Relaxed structures: TaNb2CN2

In TaNb2CN2, one C atom in 8 (site 1 of 2) was replaced by B, O or Se. All runs used one cell of 48 atoms, in which the atoms and the lattice relaxed.

TaNb2CN2 (P3m1), relaxed in r2SCAN:
{"group": "P3m1", "cell": {"a": 3.004, "c": 16.575}, "sites": [["C", "1a", 0, 0, 0.0004], ["C", "1a", 0, 0, 0.6673], ["N", "1a", 0, 0, 0.1671], ["N", "1a", 0, 0, 0.3332], ["N", "1a", 0, 0, 0.4991], ["N", "1a", 0, 0, 0.8326], ["Nb", "1b", "1/3", "2/3", 0.2496], ["Nb", "1b", "1/3", "2/3", 0.5861], ["Nb", "1b", "1/3", "2/3", 0.9186], ["Nb", "1c", "2/3", "1/3", 0.4176], ["Ta", "1c", "2/3", "1/3", 0.0805], ["Ta", "1c", "2/3", "1/3", 0.748]]}

TaNb2CN2 (P3m1), relaxed in PBEsol:
{"group": "P3m1", "cell": {"a": 2.991, "c": 16.408}, "sites": [["C", "1a", 0, 0, 0.0003], ["C", "1a", 0, 0, 0.6669], ["N", "1a", 0, 0, 0.1676], ["N", "1a", 0, 0, 0.3334], ["N", "1a", 0, 0, 0.4988], ["N", "1a", 0, 0, 0.8328], ["Nb", "1b", "1/3", "2/3", 0.4174], ["Nb", "1c", "2/3", "1/3", 0.2499], ["Nb", "1c", "2/3", "1/3", 0.5854], ["Nb", "1c", "2/3", "1/3", 0.9184], ["Ta", "1b", "1/3", "2/3", 0.0811], ["Ta", "1b", "1/3", "2/3", 0.7481]]}

TaNb2CN2 (P3m1), relaxed in HSE06:
{"group": "P3m1", "cell": {"a": 2.989, "c": 16.466}, "sites": [["C", "1a", 0, 0, 0.3331], ["C", "1a", 0, 0, 0.9999], ["N", "1a", 0, 0, 0.1672], ["N", "1a", 0, 0, 0.501], ["N", "1a", 0, 0, 0.6666], ["N", "1a", 0, 0, 0.8325], ["Nb", "1b", "1/3", "2/3", 0.0814], ["Nb", "1b", "1/3", "2/3", 0.4142], ["Nb", "1b", "1/3", "2/3", 0.7502], ["Nb", "1c", "2/3", "1/3", 0.5824], ["Ta", "1c", "2/3", "1/3", 0.252], ["Ta", "1c", "2/3", "1/3", 0.9193]]}

TaNb2CN2 (P3m1), relaxed in HISS:
{"group": "P3m1", "cell": {"a": 2.98, "c": 16.432}, "sites": [["C", "1a", 0, 0, 0.3329], ["C", "1a", 0, 0, 0], ["N", "1a", 0, 0, 0.1673], ["N", "1a", 0, 0, 0.5008], ["N", "1a", 0, 0, 0.6666], ["N", "1a", 0, 0, 0.8327], ["Nb", "1b", "1/3", "2/3", 0.0814], ["Nb", "1b", "1/3", "2/3", 0.4139], ["Nb", "1b", "1/3", "2/3", 0.7503], ["Nb", "1c", "2/3", "1/3", 0.5823], ["Ta", "1c", "2/3", "1/3", 0.252], ["Ta", "1c", "2/3", "1/3", 0.9195]]}

B substituting for C (site 1 of 2) in TaNb2CN2 (P3m1), 1 in 8, relaxed in r2SCAN:
{"group": "P3m1", "cell": {"a": 6.021, "c": 16.57}, "sites": [["B", "1a", 0, 0, 0.0003], ["C", "1a", 0, 0, 0.3329], ["C", "3d", 0.0001, 0.5, 0.3328], ["C", "3d", 0.5001, 0.0002, 0.9996], ["N", "1a", 0, 0, 0.1681], ["N", "1a", 0, 0, 0.5008], ["N", "1a", 0, 0, 0.6665], ["N", "1a", 0, 0, 0.8322], ["N", "3d", 0.0023, 0.5012, 0.8324], ["N", "3d", 0.5, 0.0001, 0.5008], ["N", "3d", 0.5, 0.0001, 0.6665], ["N", "3d", 0.501, 0.0021, 0.1682], ["Nb", "1b", "1/3", "2/3", 0.5822], ["Nb", "1c", "2/3", "1/3", 0.0813], ["Nb", "1c", "2/3", "1/3", 0.4139], ["Nb", "1c", "2/3", "1/3", 0.7504], ["Nb", "3d", 0.1667, 0.3334, 0.7502], ["Nb", "3d", 0.1668, 0.3335, 0.414], ["Nb", "3d", 0.1681, 0.3362, 0.0812], ["Nb", "3d", 0.3334, 0.1667, 0.5823], ["Ta", "1b", "1/3", "2/3", 0.2523], ["Ta", "1b", "1/3", "2/3", 0.9198], ["Ta", "3d", 0.3328, 0.1664, 0.2522], ["Ta", "3d", 0.3361, 0.168, 0.9195]]}

B substituting for C (site 1 of 2) in TaNb2CN2 (P3m1), 1 in 8, relaxed in PBEsol:
{"group": "P3m1", "cell": {"a": 5.995, "c": 16.404}, "sites": [["B", "1a", 0, 0, 0.0003], ["C", "1a", 0, 0, 0.3333], ["C", "3d", 0.0001, 0.5, 0.3333], ["C", "3d", 0.5001, 0.0002, 0.9996], ["N", "1a", 0, 0, 0.1678], ["N", "1a", 0, 0, 0.5011], ["N", "1a", 0, 0, 0.6664], ["N", "1a", 0, 0, 0.8317], ["N", "3d", 0.0023, 0.5011, 0.8318], ["N", "3d", 0.5, 0.0001, 0.5011], ["N", "3d", 0.5, 0.0001, 0.6664], ["N", "3d", 0.501, 0.0021, 0.1681], ["Nb", "1b", "1/3", "2/3", 0.5823], ["Nb", "1c", "2/3", "1/3", 0.0815], ["Nb", "1c", "2/3", "1/3", 0.4147], ["Nb", "1c", "2/3", "1/3", 0.75], ["Nb", "3d", 0.1667, 0.3333, 0.7499], ["Nb", "3d", 0.1668, 0.3335, 0.4146], ["Nb", "3d", 0.1683, 0.3367, 0.0817], ["Nb", "3d", 0.3334, 0.1667, 0.5824], ["Ta", "1b", "1/3", "2/3", 0.2522], ["Ta", "1b", "1/3", "2/3", 0.9192], ["Ta", "3d", 0.3329, 0.1665, 0.2521], ["Ta", "3d", 0.3362, 0.1681, 0.9187]]}

B substituting for C (site 1 of 2) in TaNb2CN2 (P3m1), 1 in 8, relaxed in HSE06:
{"group": "P3m1", "cell": {"a": 5.992, "c": 16.465}, "sites": [["B", "1a", 0, 0, 0.0005], ["C", "1a", 0, 0, 0.3334], ["C", "3d", 0.0001, 0.5, 0.3333], ["C", "3d", 0.5001, 0.0002, 0.9999], ["N", "1a", 0, 0, 0.1679], ["N", "1a", 0, 0, 0.5009], ["N", "1a", 0, 0, 0.6663], ["N", "1a", 0, 0, 0.8318], ["N", "3d", 0.0023, 0.5011, 0.832], ["N", "3d", 0.5, 0.0001, 0.6664], ["N", "3d", 0.5001, 0.0001, 0.5009], ["N", "3d", 0.501, 0.0021, 0.1681], ["Nb", "1b", "1/3", "2/3", 0.5822], ["Nb", "1c", "2/3", "1/3", 0.0813], ["Nb", "1c", "2/3", "1/3", 0.4141], ["Nb", "1c", "2/3", "1/3", 0.7501], ["Nb", "3d", 0.1667, 0.3334, 0.75], ["Nb", "3d", 0.1668, 0.3336, 0.4142], ["Nb", "3d", 0.1683, 0.3365, 0.0813], ["Nb", "3d", 0.3334, 0.1667, 0.5823], ["Ta", "1b", "1/3", "2/3", 0.2524], ["Ta", "1b", "1/3", "2/3", 0.9196], ["Ta", "3d", 0.3327, 0.1664, 0.2523], ["Ta", "3d", 0.3363, 0.1681, 0.9192]]}

B substituting for C (site 1 of 2) in TaNb2CN2 (P3m1), 1 in 8, relaxed in HISS:
{"group": "P3m1", "cell": {"a": 5.972, "c": 16.431}, "sites": [["B", "1a", 0, 0, 0.0006], ["C", "1a", 0, 0, 0.3332], ["C", "3d", 0.0001, 0.5001, 0.3331], ["C", "3d", 0.5001, 0.0002, 0], ["N", "1a", 0, 0, 0.168], ["N", "1a", 0, 0, 0.5007], ["N", "1a", 0, 0, 0.6664], ["N", "1a", 0, 0, 0.8321], ["N", "3d", 0.0024, 0.5012, 0.8323], ["N", "3d", 0.5, 0.0001, 0.6664], ["N", "3d", 0.5001, 0.0002, 0.5007], ["N", "3d", 0.5011, 0.0021, 0.1681], ["Nb", "1b", "1/3", "2/3", 0.5821], ["Nb", "1c", "2/3", "1/3", 0.0813], ["Nb", "1c", "2/3", "1/3", 0.4138], ["Nb", "1c", "2/3", "1/3", 0.7503], ["Nb", "3d", 0.1668, 0.3335, 0.7501], ["Nb", "3d", 0.1668, 0.3337, 0.414], ["Nb", "3d", 0.1682, 0.3364, 0.0811], ["Nb", "3d", 0.3334, 0.1667, 0.5822], ["Ta", "1b", "1/3", "2/3", 0.2523], ["Ta", "1b", "1/3", "2/3", 0.9199], ["Ta", "3d", 0.3326, 0.1663, 0.2523], ["Ta", "3d", 0.3365, 0.1682, 0.9195]]}

O substituting for C (site 1 of 2) in TaNb2CN2 (P3m1), 1 in 8, relaxed in r2SCAN:
{"group": "P3m1", "cell": {"a": 5.995, "c": 16.635}, "sites": [["C", "1a", 0, 0, 0.3328], ["C", "3d", 0.5001, 0.0002, 0.9999], ["C", "3d", 0.5001, 0.0003, 0.3329], ["N", "1a", 0, 0, 0.1664], ["N", "1a", 0, 0, 0.501], ["N", "1a", 0, 0, 0.6667], ["N", "1a", 0, 0, 0.8341], ["N", "3d", 0.0001, 0.5001, 0.5009], ["N", "3d", 0.0004, 0.5002, 0.6663], ["N", "3d", 0.0017, 0.5009, 0.1679], ["N", "3d", 0.501, 0.0021, 0.8325], ["Nb", "1b", "1/3", "2/3", 0.5823], ["Nb", "1c", "2/3", "1/3", 0.0818], ["Nb", "1c", "2/3", "1/3", 0.414], ["Nb", "1c", "2/3", "1/3", 0.7489], ["Nb", "3d", 0.1664, 0.3329, 0.7499], ["Nb", "3d", 0.1666, 0.3333, 0.4142], ["Nb", "3d", 0.1698, 0.3397, 0.0842], ["Nb", "3d", 0.3334, 0.1667, 0.5822], ["O", "1a", 0, 0, 0.9986], ["Ta", "1b", "1/3", "2/3", 0.2532], ["Ta", "1b", "1/3", "2/3", 0.9197], ["Ta", "3d", 0.3324, 0.1662, 0.2524], ["Ta", "3d", 0.3403, 0.1701, 0.9167]]}

O substituting for C (site 1 of 2) in TaNb2CN2 (P3m1), 1 in 8, relaxed in PBEsol:
{"group": "P3m1", "cell": {"a": 5.971, "c": 16.454}, "sites": [["C", "1a", 0, 0, 0.3332], ["C", "3d", 0.5001, 0.0002, 0.9998], ["C", "3d", 0.5001, 0.0003, 0.3333], ["N", "1a", 0, 0, 0.1659], ["N", "1a", 0, 0, 0.5013], ["N", "1a", 0, 0, 0.6666], ["N", "1a", 0, 0, 0.8338], ["N", "3d", 0.0002, 0.5001, 0.5013], ["N", "3d", 0.0004, 0.5002, 0.6663], ["N", "3d", 0.0018, 0.5009, 0.1675], ["N", "3d", 0.5009, 0.0019, 0.8321], ["Nb", "1b", "1/3", "2/3", 0.5826], ["Nb", "1c", "2/3", "1/3", 0.0819], ["Nb", "1c", "2/3", "1/3", 0.4147], ["Nb", "1c", "2/3", "1/3", 0.7487], ["Nb", "3d", 0.1664, 0.3329, 0.7498], ["Nb", "3d", 0.1666, 0.3333, 0.4149], ["Nb", "3d", 0.1695, 0.3389, 0.0841], ["Nb", "3d", 0.3333, 0.1667, 0.5825], ["O", "1a", 0, 0, 0.9987], ["Ta", "1b", "1/3", "2/3", 0.253], ["Ta", "1b", "1/3", "2/3", 0.919], ["Ta", "3d", 0.3326, 0.1663, 0.2523], ["Ta", "3d", 0.3394, 0.1697, 0.9163]]}

O substituting for C (site 1 of 2) in TaNb2CN2 (P3m1), 1 in 8, relaxed in HSE06:
{"group": "P3m1", "cell": {"a": 5.966, "c": 16.522}, "sites": [["C", "1a", 0, 0, 0.3332], ["C", "3d", 0.5001, 0.0003, 0.3333], ["C", "3d", 0.5001, 0.0003, 0.0003], ["N", "1a", 0, 0, 0.1662], ["N", "1a", 0, 0, 0.501], ["N", "1a", 0, 0, 0.6665], ["N", "1a", 0, 0, 0.8336], ["N", "3d", 0.0001, 0.5001, 0.5009], ["N", "3d", 0.0004, 0.5002, 0.6661], ["N", "3d", 0.0018, 0.5009, 0.1678], ["N", "3d", 0.501, 0.0021, 0.832], ["Nb", "1b", "1/3", "2/3", 0.5822], ["Nb", "1c", "2/3", "1/3", 0.0821], ["Nb", "1c", "2/3", "1/3", 0.4141], ["Nb", "1c", "2/3", "1/3", 0.7487], ["Nb", "3d", 0.1665, 0.3331, 0.7497], ["Nb", "3d", 0.1666, 0.3333, 0.4144], ["Nb", "3d", 0.1699, 0.3398, 0.0843], ["Nb", "3d", 0.3334, 0.1667, 0.5822], ["O", "1a", 0, 0, 0.9991], ["Ta", "1b", "1/3", "2/3", 0.2532], ["Ta", "1b", "1/3", "2/3", 0.9195], ["Ta", "3d", 0.3322, 0.1661, 0.2524], ["Ta", "3d", 0.3402, 0.1701, 0.9167]]}

O substituting for C (site 1 of 2) in TaNb2CN2 (P3m1), 1 in 8, relaxed in HISS:
{"group": "P3m1", "cell": {"a": 5.947, "c": 16.494}, "sites": [["C", "1a", 0, 0, 0.3331], ["C", "3d", 0.5002, 0.0003, 0.0005], ["C", "3d", 0.5002, 0.0003, 0.3332], ["N", "1a", 0, 0, 0.1664], ["N", "1a", 0, 0, 0.5008], ["N", "1a", 0, 0, 0.6664], ["N", "1a", 0, 0, 0.8336], ["N", "3d", 0.0001, 0.5, 0.5007], ["N", "3d", 0.0004, 0.5002, 0.6661], ["N", "3d", 0.0016, 0.5008, 0.168], ["N", "3d", 0.501, 0.002, 0.832], ["Nb", "1b", "1/3", "2/3", 0.582], ["Nb", "1c", "2/3", "1/3", 0.082], ["Nb", "1c", "2/3", "1/3", 0.4138], ["Nb", "1c", "2/3", "1/3", 0.7487], ["Nb", "3d", 0.1666, 0.3331, 0.7497], ["Nb", "3d", 0.1666, 0.3333, 0.4141], ["Nb", "3d", 0.1701, 0.3402, 0.0845], ["Nb", "3d", 0.3334, 0.1667, 0.5821], ["O", "1a", 0, 0, 0.9993], ["Ta", "1b", "1/3", "2/3", 0.2534], ["Ta", "1b", "1/3", "2/3", 0.9198], ["Ta", "3d", 0.3319, 0.166, 0.2525], ["Ta", "3d", 0.3406, 0.1703, 0.9168]]}

Se substituting for C (site 1 of 2) in TaNb2CN2 (P3m1), 1 in 8, relaxed in r2SCAN:
{"group": "P3m1", "cell": {"a": 6.045, "c": 16.801}, "sites": [["C", "1a", 0, 0, 0.3353], ["C", "3d", 0.0001, 0.5, 0.3352], ["C", "3d", 0.0003, 0.5001, 0.9993], ["N", "1a", 0, 0, 0.1729], ["N", "1a", 0, 0, 0.5011], ["N", "1a", 0, 0, 0.6642], ["N", "1a", 0, 0, 0.8275], ["N", "3d", 0.0003, 0.5001, 0.5009], ["N", "3d", 0.0005, 0.5003, 0.6639], ["N", "3d", 0.005, 0.5025, 0.8281], ["N", "3d", 0.5023, 0.0046, 0.1723], ["Nb", "1b", "1/3", "2/3", 0.581], ["Nb", "1c", "2/3", "1/3", 0.0814], ["Nb", "1c", "2/3", "1/3", 0.4149], ["Nb", "1c", "2/3", "1/3", 0.7454], ["Nb", "3d", 0.1663, 0.3327, 0.4153], ["Nb", "3d", 0.1666, 0.3332, 0.7464], ["Nb", "3d", 0.177, 0.3541, 0.0917], ["Nb", "3d", 0.3334, 0.1667, 0.581], ["Se", "1a", 0, 0, 0.0004], ["Ta", "1b", "1/3", "2/3", 0.2569], ["Ta", "1b", "1/3", "2/3", 0.9206], ["Ta", "3d", 0.3322, 0.1661, 0.2557], ["Ta", "3d", 0.3568, 0.1784, 0.9095]]}

Se substituting for C (site 1 of 2) in TaNb2CN2 (P3m1), 1 in 8, relaxed in PBEsol:
{"group": "P3m1", "cell": {"a": 6.02, "c": 16.619}, "sites": [["C", "1a", 0, 0, 0.3357], ["C", "3d", 0.0002, 0.5001, 0.3356], ["C", "3d", 0.0002, 0.5001, 0.9994], ["N", "1a", 0, 0, 0.1722], ["N", "1a", 0, 0, 0.5014], ["N", "1a", 0, 0, 0.6641], ["N", "1a", 0, 0, 0.8274], ["N", "3d", 0.0002, 0.5001, 0.6638], ["N", "3d", 0.0003, 0.5002, 0.5013], ["N", "3d", 0.0065, 0.5032, 0.8276], ["N", "3d", 0.503, 0.0059, 0.1721], ["Nb", "1b", "1/3", "2/3", 0.5813], ["Nb", "1c", "2/3", "1/3", 0.0815], ["Nb", "1c", "2/3", "1/3", 0.4157], ["Nb", "1c", "2/3", "1/3", 0.7454], ["Nb", "3d", 0.1663, 0.3327, 0.416], ["Nb", "3d", 0.1666, 0.3332, 0.7461], ["Nb", "3d", 0.1769, 0.3538, 0.0919], ["Nb", "3d", 0.3334, 0.1667, 0.5813], ["Se", "1a", 0, 0, 0.0004], ["Ta", "1b", "1/3", "2/3", 0.2566], ["Ta", "1b", "1/3", "2/3", 0.9199], ["Ta", "3d", 0.3326, 0.1663, 0.2557], ["Ta", "3d", 0.356, 0.178, 0.9088]]}

Se substituting for C (site 1 of 2) in TaNb2CN2 (P3m1), 1 in 8, relaxed in HSE06:
{"group": "P3m1", "cell": {"a": 6.015, "c": 16.693}, "sites": [["C", "1a", 0, 0, 0.3357], ["C", "3d", 0.0001, 0.5001, 0.3356], ["C", "3d", 0.0003, 0.5001, 0.9998], ["N", "1a", 0, 0, 0.1726], ["N", "1a", 0, 0, 0.5011], ["N", "1a", 0, 0, 0.6639], ["N", "1a", 0, 0, 0.8271], ["N", "3d", 0.0002, 0.5001, 0.5009], ["N", "3d", 0.0006, 0.5003, 0.6637], ["N", "3d", 0.0052, 0.5026, 0.8277], ["N", "3d", 0.5024, 0.0047, 0.1722], ["Nb", "1b", "1/3", "2/3", 0.5809], ["Nb", "1c", "2/3", "1/3", 0.0819], ["Nb", "1c", "2/3", "1/3", 0.415], ["Nb", "1c", "2/3", "1/3", 0.7453], ["Nb", "3d", 0.1663, 0.3326, 0.4156], ["Nb", "3d", 0.1667, 0.3333, 0.7462], ["Nb", "3d", 0.1769, 0.3538, 0.0918], ["Nb", "3d", 0.3335, 0.1667, 0.581], ["Se", "1a", 0, 0, 0.0007], ["Ta", "1b", "1/3", "2/3", 0.2567], ["Ta", "1b", "1/3", "2/3", 0.9204], ["Ta", "3d", 0.3319, 0.1659, 0.2557], ["Ta", "3d", 0.3564, 0.1782, 0.9095]]}

Se substituting for C (site 1 of 2) in TaNb2CN2 (P3m1), 1 in 8, relaxed in HISS:
{"group": "P3m1", "cell": {"a": 5.996, "c": 16.659}, "sites": [["C", "1a", 0, 0, 0.3356], ["C", "3d", 0, 0.5, 0.3354], ["C", "3d", 0.0003, 0.5002, 0], ["N", "1a", 0, 0, 0.1728], ["N", "1a", 0, 0, 0.5009], ["N", "1a", 0, 0, 0.6639], ["N", "1a", 0, 0, 0.8272], ["N", "3d", 0.0001, 0.5, 0.5007], ["N", "3d", 0.0006, 0.5003, 0.6637], ["N", "3d", 0.0045, 0.5023, 0.8279], ["N", "3d", 0.5022, 0.0044, 0.1723], ["Nb", "1b", "1/3", "2/3", 0.5808], ["Nb", "1c", "2/3", "1/3", 0.0818], ["Nb", "1c", "2/3", "1/3", 0.4147], ["Nb", "1c", "2/3", "1/3", 0.7453], ["Nb", "3d", 0.1663, 0.3327, 0.4153], ["Nb", "3d", 0.1667, 0.3334, 0.7462], ["Nb", "3d", 0.1769, 0.3538, 0.0917], ["Nb", "3d", 0.3335, 0.1667, 0.5809], ["Se", "1a", 0, 0, 0.0008], ["Ta", "1b", "1/3", "2/3", 0.2569], ["Ta", "1b", "1/3", "2/3", 0.9204], ["Ta", "3d", 0.3314, 0.1657, 0.2558], ["Ta", "3d", 0.3562, 0.1781, 0.9099]]}
